Relaxed structures: SiO2

Films of SiO2 with (001) faces were cut to different thicknesses. Each has the bulk's composition, and bare surfaces. The in-plane lattice was held at the bulk's, and all atoms relaxed.

The (001) surface of SiO2 (P41212), 10.6 Å film, relaxed in PBEsol:
18
Lattice="5.0319 0 0 0 5.0319 0 0 0 22.8373" pbc="T T F"
O 1.745 3.888 6.61
Si 3.011 3.512 7.361
O 3.591 2.026 7.586
O 3.931 4.502 8.245
Si 3.999 1.003 8.777
O 0.473 1.276 9.291
O 2.991 1.186 10.039
Si 1.479 1.47 10.541
O 1.402 3.004 11.062
O 1.114 0.488 11.775
Si 1.037 3.986 12.297
O 4.557 3.702 12.799
O 2.043 3.792 13.546
Si 3.549 3.519 14.061
O 3.617 1.986 14.592
O 3.957 4.542 15.251
Si 4.537 0.996 15.476
O 0.771 1.372 16.227

The (001) surface of SiO2 (P41212), 15.8 Å film, relaxed in PBEsol:
27
Lattice="5.0319 0 0 0 5.0319 0 0 0 28.1177" pbc="T T F"
O 1.758 3.895 6.627
Si 3.033 3.546 7.377
O 3.659 2.075 7.584
O 3.918 4.551 8.279
Si 4.033 1.055 8.789
O 0.516 1.273 9.305
O 3.035 1.304 10.047
Si 1.512 1.524 10.552
O 1.357 3.056 11.06
O 1.209 0.538 11.8
Si 1.043 4.041 12.306
O 4.549 3.842 12.81
O 2.033 3.754 13.554
Si 3.559 3.559 14.059
O 3.754 2.033 14.563
O 3.842 4.549 15.308
Si 4.041 1.043 15.812
O 0.538 1.209 16.318
O 3.056 1.357 17.058
Si 1.524 1.512 17.566
O 1.304 3.035 18.07
O 1.273 0.516 18.813
Si 1.055 4.033 19.328
O 4.551 3.918 19.839
O 2.075 3.659 20.533
Si 3.546 3.033 20.741
O 3.895 1.758 21.491

The (001) surface of SiO2 (P41212), 21.1 Å film, relaxed in PBEsol:
36
Lattice="5.0319 0 0 0 5.0319 0 0 0 33.3981" pbc="T T F"
O 1.787 3.904 6.622
Si 3.058 3.536 7.37
O 3.654 2.055 7.587
O 3.968 4.531 8.259
Si 4.05 1.034 8.784
O 0.527 1.289 9.299
O 3.046 1.239 10.044
Si 1.53 1.5 10.548
O 1.427 3.032 11.07
O 1.187 0.515 11.786
Si 1.076 4.017 12.306
O 4.591 3.758 12.808
O 2.075 3.789 13.559
Si 3.592 3.533 14.062
O 3.71 2.005 14.585
O 3.935 4.521 15.297
Si 4.053 1.017 15.82
O 0.538 1.27 16.325
O 3.054 1.245 17.073
Si 1.537 1.499 17.578
O 1.419 3.026 18.101
O 1.194 0.511 18.813
Si 1.076 4.015 19.336
O 4.591 3.759 19.84
O 2.075 3.79 20.59
Si 3.592 3.531 21.092
O 3.703 2.001 21.612
O 3.943 4.516 22.328
Si 4.046 1.016 22.85
O 0.53 1.277 23.354
O 3.043 1.227 24.099
Si 1.534 1.482 24.615
O 1.452 3.017 25.139
O 1.138 0.461 25.811
Si 0.542 4.012 26.028
O 4.303 3.644 26.776
